Computed properties of In5N2PAs2 (R3m)

In5N2PAs2 was built from Al5N2PAs2 (R3m; itself made from AlAs by substitution) by replacing Al by In.

How was it computed?
The geometry is from r2SCAN (our DFT code, 500 eV cutoff) under symmetry constraints. Values from the hybrid HSE06 (our DFT code) and PBEsol (our DFT code) follow a separate relaxation.

Computing times, on virtual CPUs of a shared AMD EPYC server
Method | k-points | One run
r2SCAN (our DFT code) | 9×9×9 | 2.3 min on 2 CPUs
r2SCAN (VASP) | 9×9×9 | not given
PBEsol (our DFT code) | 9×9×9 | 2.3 min on 1 CPU
TASK (VASP) | 9×9×9 | not given
HSE06 (our DFT code) | 9×9×9 | 2.4 min on 16 CPUs
HSEsol (our DFT code) | 9×9×9 | 2.1 min on 16 CPUs
One run is the wall time to compute the 10-atom cell from scratch, at fixed geometry with those k-points, plus any analysis of its bands, orbitals and charges, which differs between methods.

The formation energy's elemental references include orthorhombic P. HSE06 tends to make a metal's bands too wide and its moments too large, so a GGA is often nearer to measurement. The density of states is a broadened average over interpolated bands, and can be 20% or more from the value at the Fermi level itself.

What does the calculation predict?
Property | Method and value
Formation energy (eV/atom) | r2SCAN gives −0.055, HSE06 gives 0.048, PBEsol gives 0.077
Volume per atom (Å³) | r2SCAN gives 22.36, HSE06 gives 22.26, PBEsol gives 22.08
Density of states at E_F (states/eV per atom) | r2SCAN gives 0.10, HSE06 gives 0.08, PBEsol gives 0.12

It has no band gap in r2SCAN. It has none in HSE06 or HSEsol either.

What is known of its stability?
At 0 K, the machine-learned potential PET-OMAD-S finds no imaginary vibration in a supercell of 40 atoms.

Where are the atoms?
{"space_group": "R3m (No. 160, hexagonal axes)", "abc_angstrom": [3.961, 3.961, 49.367], "angles": [90, 90, 120], "sites": [["N", "3a", 0, 0, 0.2442], ["N", "3a", 0, 0, 0.8561], ["In", "3a", 0, 0, 0.9982], ["In", "3a", 0, 0, 0.5884], ["In", "3a", 0, 0, 0.2004], ["In", "3a", 0, 0, 0.8124], ["In", "3a", 0, 0, 0.4029], ["P", "3a", 0, 0, 0.0495], ["As", "3a", 0, 0, 0.6421], ["As", "3a", 0, 0, 0.4558]]}